Relaxed structures: Bi3V3N8

One point defect at a time was put into Bi3V3N8: Bi vacancy (site 3 of 3); V interstitial. The perfect cell has 28 atoms. Its lattice was held, and the atoms relaxed.

A neutral Bi vacancy (site 3 of 3) in Bi3V3N8 (Pm), 28-atom cell, spin-polarized, relaxed in PBE (VASP):
27
Lattice="0 6.6527 0 8.0311 0 -0.0045 1.0643 -3.3264 -9.1613" pbc="T T T"
N 7.904 -1.668 -8.658
N 7.904 1.668 -8.658
V 7.138 0 -8.483
V 7.134 3.326 -8.499
N 3.908 -1.669 -7.533
N 3.908 1.669 -7.533
V 4.433 0 -6.955
N 6.219 0 -6.988
V 4.462 3.326 -6.97
N 6.238 3.326 -6.976
N 3.958 0 -5.172
N 4.123 3.326 -5.109
Bi 2.69 1.683 -4.568
Bi 2.69 4.97 -4.568
Bi 6.6 3.326 -4.059
N 0.657 3.326 -2.956
N 0.932 0 -2.945
N 5.982 1.739 -2.704
N 5.982 4.914 -2.704
N 3.184 1.696 -2.421
N 3.184 4.956 -2.421
Bi 1.116 1.684 -1.519
V 4.776 1.671 -1.533
Bi 1.116 4.969 -1.519
V 4.776 4.982 -1.533
N 4.809 0 -0.651
N 4.804 3.326 -0.624

A neutral V interstitial in Bi3V3N8 (Pm), 28-atom cell, spin-polarized, relaxed in PBE (VASP):
29
Lattice="0 6.6527 0 8.0311 0 -0.0045 1.0643 -3.3264 -9.1613" pbc="T T T"
N 3.707 1.663 -8.546
N 4.122 -1.663 -8.095
N 7.869 -1.663 -8.09
V 7.269 0.068 -8.007
V 7.269 3.259 -8.007
N 8.381 1.663 -7.799
V 4.491 0.065 -7.671
V 4.491 3.262 -7.671
V 2.323 1.663 -7.32
N 6.051 0.097 -6.717
N 6.051 3.23 -6.717
N 2.986 0.252 -6.493
N 2.986 3.074 -6.493
Bi 2.565 -1.663 -4.735
Bi 6.976 -0.04 -4.12
Bi 6.976 3.367 -4.12
Bi 2.601 1.663 -3.82
N 1.167 -0.124 -3.634
N 1.167 3.451 -3.634
N 3.543 4.99 -2.549
N 5.929 1.663 -2.355
N 6.419 4.99 -2.364
N 3.196 1.663 -1.735
Bi 1.449 4.99 -1.672
V 4.969 4.99 -1.436
V 4.883 1.663 -1.05
Bi 1.374 1.663 -0.446
N 4.987 3.485 -0.215
N 4.987 6.494 -0.215
